Relaxed structures: Ge2SbGaTe5

One point defect at a time was put into Ge2SbGaTe5: Ge vacancy (site 1 of 2); Ge-on-Sb antisite; Sb-on-Te antisite (next to 3 Ga). The perfect cell has 36 atoms. Its lattice was held, and the atoms relaxed.

A neutral Ge vacancy (site 1 of 2) in Ge2SbGaTe5 (P3m1), 36-atom cell, relaxed in rVV10:
{"group": "P3m1", "cell": {"a": 8.544, "c": 17.062}, "sites": [["Ga", "1b", "1/3", "2/3", 0.7096], ["Ga", "3d", 0.3449, 0.1724, 0.6663], ["Ge", "1c", "2/3", "1/3", 0.0769], ["Ge", "3d", 0.0051, 0.5025, 0.8874], ["Ge", "3d", 0.1649, 0.3298, 0.0992], ["Sb", "1b", "1/3", "2/3", 0.3145], ["Sb", "3d", 0.335, 0.1675, 0.3269], ["Te", "1a", 0, 0, 0.2039], ["Te", "1a", 0, 0, 0.5972], ["Te", "1b", "1/3", "2/3", 0.9977], ["Te", "1c", "2/3", "1/3", 0.4313], ["Te", "1c", "2/3", "1/3", 0.7917], ["Te", "3d", 0.0145, 0.5073, 0.5962], ["Te", "3d", 0.1669, 0.3338, 0.7951], ["Te", "3d", 0.1683, 0.3366, 0.4278], ["Te", "3d", 0.3264, 0.1632, 0.9948], ["Te", "3d", 0.5013, 0.0026, 0.2026]]}

A neutral Ge-on-Sb antisite in Ge2SbGaTe5 (P3m1), 36-atom cell, relaxed in rVV10:
{"group": "P3m1", "cell": {"a": 8.544, "c": 17.062}, "sites": [["Ga", "1a", 0, 0, 0.6802], ["Ga", "3d", 0.5019, 0.0038, 0.6734], ["Ge", "1a", 0, 0, 0.3303], ["Ge", "1b", "1/3", "2/3", 0.1107], ["Ge", "1c", "2/3", "1/3", 0.8952], ["Ge", "3d", 0.1685, 0.3371, 0.8889], ["Ge", "3d", 0.3299, 0.165, 0.1002], ["Sb", "3d", 0.5008, 0.0016, 0.3262], ["Te", "1a", 0, 0, 0.994], ["Te", "1b", "1/3", "2/3", 0.4288], ["Te", "1b", "1/3", "2/3", 0.7902], ["Te", "1c", "2/3", "1/3", 0.2009], ["Te", "1c", "2/3", "1/3", 0.5919], ["Te", "3d", 0.1649, 0.3299, 0.2011], ["Te", "3d", 0.1661, 0.3323, 0.595], ["Te", "3d", 0.3246, 0.1623, 0.4254], ["Te", "3d", 0.3323, 0.1661, 0.7893], ["Te", "3d", 0.5006, 0.0012, 0.9931]]}

A neutral Sb-on-Te antisite (next to 3 Ga) in Ge2SbGaTe5 (P3m1), 36-atom cell, relaxed in rVV10:
{"group": "P3m1", "cell": {"a": 8.544, "c": 17.062}, "sites": [["Ga", "1b", "1/3", "2/3", 0.6805], ["Ga", "3d", 0.3749, 0.1875, 0.6559], ["Ge", "1a", 0, 0, 0.8972], ["Ge", "1c", "2/3", "1/3", 0.1048], ["Ge", "3d", 0.0055, 0.5028, 0.8921], ["Ge", "3d", 0.1629, 0.3258, 0.0996], ["Sb", "1a", 0, 0, 0.6813], ["Sb", "1b", "1/3", "2/3", 0.3286], ["Sb", "3d", 0.3367, 0.1683, 0.3215], ["Te", "1a", 0, 0, 0.2026], ["Te", "1b", "1/3", "2/3", 0.9951], ["Te", "1c", "2/3", "1/3", 0.4263], ["Te", "1c", "2/3", "1/3", 0.7706], ["Te", "3d", 0.0035, 0.5017, 0.2011], ["Te", "3d", 0.0168, 0.5084, 0.5796], ["Te", "3d", 0.161, 0.322, 0.4255], ["Te", "3d", 0.1719, 0.3439, 0.797], ["Te", "3d", 0.3306, 0.1653, 0.9988]]}
